Relaxed structures: In2GaAlAs4

In In2GaAlAs4, every As atom was replaced by N, P or Sb. Each began in the structure of In2GaAlAs4, and the atoms and the lattice relaxed within its symmetry.

In2GaAlAs4 (R3m), relaxed in LDA (SIESTA):
{"group": "R3m", "cell": {"a": 4.147, "c": 40.628}, "sites": [["Al", "3a", 0, 0, 0.9395], ["As", "3a", 0, 0, 0.2548], ["As", "3a", 0, 0, 0.4997], ["As", "3a", 0, 0, 0.7453], ["As", "3a", 0, 0, 0.9999], ["Ga", "3a", 0, 0, 0.6852], ["In", "3a", 0, 0, 0.1901], ["In", "3a", 0, 0, 0.4355]]}

In2GaAlN4 (R3m), relaxed in LDA (SIESTA):
{"group": "R3m", "cell": {"a": 3.305, "c": 32.784}, "sites": [["Al", "3a", 0, 0, 0.0586], ["Ga", "3a", 0, 0, 0.3162], ["In", "3a", 0, 0, 0.5656], ["In", "3a", 0, 0, 0.8077], ["N", "3a", 0, 0, 0.0015], ["N", "3a", 0, 0, 0.258], ["N", "3a", 0, 0, 0.5008], ["N", "3a", 0, 0, 0.7416]]}

In2GaAlP4 (R3m), relaxed in LDA (SIESTA):
{"group": "R3m", "cell": {"a": 3.994, "c": 39.185}, "sites": [["Al", "3a", 0, 0, 0.0603], ["Ga", "3a", 0, 0, 0.3149], ["In", "3a", 0, 0, 0.5647], ["In", "3a", 0, 0, 0.8097], ["P", "3a", 0, 0, 0], ["P", "3a", 0, 0, 0.255], ["P", "3a", 0, 0, 0.5004], ["P", "3a", 0, 0, 0.745]]}

In2GaAlSb4 (R3m), relaxed in LDA (SIESTA):
{"group": "R3m", "cell": {"a": 4.456, "c": 43.601}, "sites": [["Al", "3a", 0, 0, 0.9392], ["Ga", "3a", 0, 0, 0.6855], ["In", "3a", 0, 0, 0.1897], ["In", "3a", 0, 0, 0.4357], ["Sb", "3a", 0, 0, 0.0002], ["Sb", "3a", 0, 0, 0.254], ["Sb", "3a", 0, 0, 0.4998], ["Sb", "3a", 0, 0, 0.7459]]}

In2GaAlP4 (R3m), held on the lattice of In2GaAlAs4, relaxed in PBEsol (VASP):
{"group": "R3m", "cell": {"a": 4.161, "c": 40.788}, "sites": [["Al", "3a", 0, 0, 0.94], ["Ga", "3a", 0, 0, 0.6856], ["In", "3a", 0, 0, 0.1897], ["In", "3a", 0, 0, 0.4351], ["P", "3a", 0, 0, 0.2548], ["P", "3a", 0, 0, 0.4997], ["P", "3a", 0, 0, 0.7453], ["P", "3a", 0, 0, 0.9999]]}

In2GaAlP4 (R3m), held on the lattice of In2GaAlAs4, relaxed in LDA (SIESTA):
{"group": "R3m", "cell": {"a": 4.149, "c": 40.597}, "sites": [["Al", "3a", 0, 0, 0.0602], ["Ga", "3a", 0, 0, 0.3144], ["In", "3a", 0, 0, 0.5648], ["In", "3a", 0, 0, 0.8103], ["P", "3a", 0, 0, 0.0001], ["P", "3a", 0, 0, 0.2546], ["P", "3a", 0, 0, 0.5003], ["P", "3a", 0, 0, 0.7453]]}
